Relaxed structures: CO2

In CO2, every O atom was replaced by S, Se or Te. Each began in the structure of CO2, and the atoms and the lattice relaxed within its symmetry.

CSe2 (Pnma), relaxed in BLYP+D3(BJ) (SIESTA):
{"group": "Pnma", "cell": {"a": 8.823, "b": 6.482, "c": 5.776}, "sites": [["C", "4c", 0.1291, 0.25, 0.5019], ["Se", "4c", 0.0085, 0.25, 0.7404], ["Se", "4c", 0.2493, 0.75, 0.7645]]}
